Relaxed structures: Ga2AlAs3

One point defect at a time was put into Ga2AlAs3: Ga vacancy (site 1 of 2); Al-on-Ga antisite (site 2 of 2); As vacancy (next to 4 Ga). The perfect cell has 24 atoms. Its lattice was held, and the atoms relaxed.

A neutral Ga vacancy (site 1 of 2) in Ga2AlAs3 (P3m1), 24-atom cell, relaxed in PBE (VASP):
{"group": "P3m1", "cell": {"a": 8.123, "c": 9.943}, "sites": [["Al", "1c", "2/3", "1/3", 0.6672], ["Al", "3d", 0.1712, 0.3424, 0.6723], ["As", "1a", 0, 0, 0.0827], ["As", "1b", "1/3", "2/3", 0.7686], ["As", "1c", "2/3", "1/3", 0.4141], ["As", "3d", 0.0213, 0.5107, 0.0764], ["As", "3d", 0.1682, 0.3364, 0.4181], ["As", "3d", 0.3322, 0.1661, 0.7485], ["Ga", "1a", 0, 0, 0.3363], ["Ga", "3d", 0.0011, 0.5006, 0.3265], ["Ga", "3d", 0.3376, 0.1688, 0.0019]]}

A neutral Al-on-Ga antisite (site 2 of 2) in Ga2AlAs3 (P3m1), 24-atom cell, relaxed in PBE (VASP):
{"group": "P3m1", "cell": {"a": 8.123, "c": 9.943}, "sites": [["Al", "1a", 0, 0, 0.3333], ["Al", "1c", "2/3", "1/3", 0.6674], ["Al", "3d", 0.1667, 0.3335, 0.6669], ["As", "1a", 0, 0, 0.0841], ["As", "1b", "1/3", "2/3", 0.749], ["As", "1c", "2/3", "1/3", 0.4177], ["As", "3d", 0, 0.5, 0.0834], ["As", "3d", 0.1661, 0.3323, 0.4172], ["As", "3d", 0.3333, 0.1666, 0.749], ["Ga", "1b", "1/3", "2/3", 0.9997], ["Ga", "3d", 0.0001, 0.5001, 0.3334], ["Ga", "3d", 0.3331, 0.1666, 0.9997]]}

A neutral As vacancy (next to 4 Ga) in Ga2AlAs3 (P3m1), 24-atom cell, spin-polarized, relaxed in PBE (VASP):
{"group": "P3m1", "cell": {"a": 8.123, "c": 9.943}, "sites": [["Al", "1c", "2/3", "1/3", 0.6737], ["Al", "3d", 0.1644, 0.3287, 0.6633], ["As", "1b", "1/3", "2/3", 0.7411], ["As", "1c", "2/3", "1/3", 0.4204], ["As", "3d", 0.0043, 0.5021, 0.0892], ["As", "3d", 0.1595, 0.3189, 0.4115], ["As", "3d", 0.3299, 0.1649, 0.755], ["Ga", "1a", 0, 0, 0.278], ["Ga", "1b", "1/3", "2/3", 0.9952], ["Ga", "3d", 0.0056, 0.5028, 0.3416], ["Ga", "3d", 0.3343, 0.1671, 0.0088]]}
